C7H3F2As (P21/m)

This crystal was modelled from C7H3F2N (P21/m) by replacing N by As.

We optimised the atoms and lattice with plane-wave r2SCAN+D3(BJ) in our DFT code, keeping the symmetry. For comparison we relaxed it with the hybrid HSE06+D3(BJ) (our DFT code) and rVV10 (our DFT code).

Computing times, on virtual CPUs of a shared AMD EPYC server
Method | k-points | One run
r2SCAN+D3(BJ) (our DFT code) | 5×3×2 | 53 s on 1 CPU
rVV10 (our DFT code) | 5×3×2 | 29 s on 1 CPU
HSE06+D3(BJ) (our DFT code) | 5×3×2 | 95 s on 2 CPUs
HSEsol (VASP) | 3×2×1 | not given
One run is the wall time to compute the 26-atom cell from scratch, at fixed geometry with those k-points, plus any analysis of its bands, orbitals and charges, which differs between methods. Semilocal runs correct the energies, forces and stresses of HSE06+D3(BJ) (our DFT code) for a coarse k-mesh, and a single run's time leaves them out.

The formation energy's elemental references include diamond-cubic C. HSE06+D3(BJ) (our DFT code): In tests on layered crystals, this functional made a layer's own lattice about 1% too small, and put the layers about 3% too close. The HSE06+D3(BJ) k-mesh is coarse, which can put its gap about 0.1 eV off.

data_C7H3F2As
_symmetry_space_group_name_H-M 'P21/m'
_symmetry_Int_Tables_number 11
_cell_length_a 3.867
_cell_length_b 7.632
_cell_length_c 11.71
_cell_angle_alpha 90
_cell_angle_beta 90.93
_cell_angle_gamma 90
loop_
_atom_site_label
_atom_site_fract_x
_atom_site_fract_y
_atom_site_fract_z
H1 0.4278 0.0331 0.2914
H2 0.137 0.25 0.9887
C1 0.4069 0.75 0.3055
C2 0.4883 0.5907 0.2517
C3 0.3501 0.0959 0.8523
C4 0.2644 0.25 0.9074
C5 0.2564 0.75 0.4142
As1 0.0899 0.75 0.5438
F1 0.7316 0.0568 0.0976

Method | Band gap (eV) | Formation energy (eV/atom) | Volume per atom (Å³) | Bulk modulus (GPa)
r2SCAN+D3(BJ) | 2.36 | −0.135 | 13.29 | n/a
HSE06+D3(BJ) | 2.97 | −0.069 | 13.41 | n/a
rVV10 | 1.98 | −0.163 | 13.09 | 10

In r2SCAN+D3(BJ) the gap is indirect; the valence edge is mainly C p and As p; the conduction edge is mainly C p and As p. The machine-learned potential SevenNet-l3i5+D3(BJ) has no result, as it relaxes the crystal to another structure.

At 0 K, rVV10 finds no imaginary vibration at the zone centre.